Computed properties of HfZnMn (I4mm)

HfZnMn was derived from HfPdCu (I4mm) by replacing Cu by Mn, then replacing Pd by Zn.

Method
PBEsol: plane-wave DFT (our DFT code), gave the structure
PET-OMat-S: machine-learned potential, relaxed for itself
TM: meta-GGA DFT (VASP), at the PBEsol geometry
r2SCAN: meta-GGA DFT (our DFT code), relaxed for itself

Computing times, on virtual CPUs of a shared AMD EPYC server
Method | k-points | One run
PBEsol (our DFT code) | 12×12×4 | 1.9 min on 1 CPU
TM (VASP) | 12×12×4 | not given
r2SCAN (our DFT code) | 12×12×4 | 1.8 min on 1 CPU
PET-OMat-S | n/a | under 1 s on 1 CPU
PBEsol+DMFT (w2dynamics) | 20×20×20 | not given
One run is the wall time to compute the 6-atom cell from scratch, at fixed geometry with those k-points, plus any analysis of its bands, orbitals and charges, which differs between methods. DMFT's k-points and times are for primitive cells, which can have fewer atoms, and one run covers its bands and all the iterations of its loop.

The formation energy's elemental references include antiferromagnetic fcc Mn. TM is Tao and Mo's meta-GGA, which comes from an expansion of the density matrix. The density of states is a broadened average over interpolated bands, and can be 20% or more from the value at the Fermi level itself. Bulk HfZnMn was computed with one antiparallel order, which can lower its symmetry. At its relaxed geometry under PBEsol, the parallel order ends within 15 meV per magnetic atom, so the true order is left open.

Structure
data_HfZnMn
_symmetry_space_group_name_H-M 'I4mm'
_symmetry_Int_Tables_number 107
_cell_length_a 3.196
_cell_length_b 3.196
_cell_length_c 9.056
_cell_angle_alpha 90
_cell_angle_beta 90
_cell_angle_gamma 90
loop_
_atom_site_label
_atom_site_fract_x
_atom_site_fract_y
_atom_site_fract_z
Mn1 0 0 0.6759
Zn1 0 0 0.3176
Hf1 0 0 0.0076

Properties
Method | Formation energy (eV/atom) | Volume per atom (Å³) | Density of states within 0.4 eV of E_F (states/eV per atom)
PBEsol | −0.031 | 15.42 | 0.89
PET-OMat-S | −0.071 | 16.17 | n/a
TM | n/a | n/a | 0.75
r2SCAN | −0.176 | 16.73 | 0.48

It has no band gap in PBEsol, and the states at the Fermi level are mainly Mn d and Hf d. The hybrid HSE06 in our DFT code has no result, as it relaxes the crystal to another structure. The hybrid HISS in our DFT code has no result, as it relaxes the crystal to another structure. Dynamical mean-field theory (PBEsol+DMFT in w2dynamics; U = 6 eV and J = 0.76 eV on Mn d) describes the paramagnet at 600 K. Such results depend on U and J. The paramagnet is a metal whose quasiparticles are damped, so its mass enhancement is rough. It has a mass enhancement of 2.7 and unscreened d moments of up to 1.6 μB.

Stability
At 0 K, PBEsol finds it unstable against strain, though r2SCAN finds no imaginary vibration at the zone centre.